Relaxed structures: Ba2MoWO8

In Ba2MoWO8, every Ba atom was replaced by Cd or Pb. Each began in the structure of Ba2MoWO8, and the atoms and the lattice relaxed within its symmetry.

Ba2MoWO8 (I-4), relaxed in HSE06 (VASP):
{"group": "I-4", "cell": {"a": 5.641, "c": 12.753}, "sites": [["Ba", "2a", 0, 0, 0], ["Ba", "2c", 0, 0.5, 0.25], ["Mo", "2d", 0, 0.5, 0.75], ["O", "8g", 0.1207, 0.7294, 0.8271], ["O", "8g", 0.1212, 0.233, 0.4222], ["W", "2b", 0, 0, 0.5]]}

Cd2MoWO8 (I-4), unstable to distortion according to a learned potential, relaxed in HSE06 (VASP):
{"group": "I-4", "cell": {"a": 5.204, "c": 11.226}, "sites": [["Cd", "2a", 0, 0, 0], ["Cd", "2c", 0, 0.5, 0.25], ["Mo", "2d", 0, 0.5, 0.75], ["O", "8g", 0.1535, 0.2448, 0.4134], ["O", "8g", 0.154, 0.739, 0.8363], ["W", "2b", 0, 0, 0.5]]}

Cd2MoWO8 (I-4), unstable to distortion according to a learned potential, relaxed in PBEsol (VASP):
{"group": "I-4", "cell": {"a": 5.176, "c": 11.066}, "sites": [["Cd", "2a", 0, 0, 0], ["Cd", "2c", 0, 0.5, 0.25], ["Mo", "2d", 0, 0.5, 0.75], ["O", "8g", 0.1598, 0.2452, 0.4111], ["O", "8g", 0.1607, 0.7392, 0.8387], ["W", "2b", 0, 0, 0.5]]}

Cd2MoWO8 (I-4), unstable to distortion according to a learned potential, relaxed in r2SCAN (VASP):
{"group": "I-4", "cell": {"a": 5.189, "c": 11.18}, "sites": [["Cd", "2a", 0, 0, 0], ["Cd", "2c", 0, 0.5, 0.25], ["Mo", "2d", 0, 0.5, 0.75], ["O", "8g", 0.1582, 0.2451, 0.4125], ["O", "8g", 0.1587, 0.7405, 0.8372], ["W", "2b", 0, 0, 0.5]]}

Pb2MoWO8 (I-4), relaxed in HSE06 (VASP):
{"group": "I-4", "cell": {"a": 5.486, "c": 12.132}, "sites": [["Mo", "2d", 0, 0.5, 0.75], ["O", "8g", 0.1367, 0.7306, 0.8305], ["O", "8g", 0.1368, 0.2346, 0.4189], ["Pb", "2a", 0, 0, 0], ["Pb", "2c", 0, 0.5, 0.25], ["W", "2b", 0, 0, 0.5]]}

Pb2MoWO8 (I-4), held on the lattice of Ba2MoWO8, relaxed in HSE06 (VASP):
{"group": "I-4", "cell": {"a": 5.642, "c": 12.75}, "sites": [["Mo", "2d", 0, 0.5, 0.75], ["O", "8g", 0.1263, 0.7295, 0.8266], ["O", "8g", 0.1265, 0.2332, 0.4227], ["Pb", "2a", 0, 0, 0], ["Pb", "2c", 0, 0.5, 0.25], ["W", "2b", 0, 0, 0.5]]}

Pb2MoWO8 (I-4), held on the lattice of Ba2MoWO8, relaxed in PBEsol (VASP):
{"group": "I-4", "cell": {"a": 5.595, "c": 12.567}, "sites": [["Mo", "2d", 0, 0.5, 0.75], ["O", "8g", 0.1315, 0.2351, 0.4209], ["O", "8g", 0.1315, 0.7316, 0.8285], ["Pb", "2a", 0, 0, 0], ["Pb", "2c", 0, 0.5, 0.25], ["W", "2b", 0, 0, 0.5]]}

Pb2MoWO8 (I-4), held on the lattice of Ba2MoWO8, relaxed in r2SCAN (VASP):
{"group": "I-4", "cell": {"a": 5.636, "c": 12.695}, "sites": [["Mo", "2d", 0, 0.5, 0.75], ["O", "8g", 0.1287, 0.731, 0.8277], ["O", "8g", 0.1288, 0.2339, 0.4217], ["Pb", "2a", 0, 0, 0], ["Pb", "2c", 0, 0.5, 0.25], ["W", "2b", 0, 0, 0.5]]}
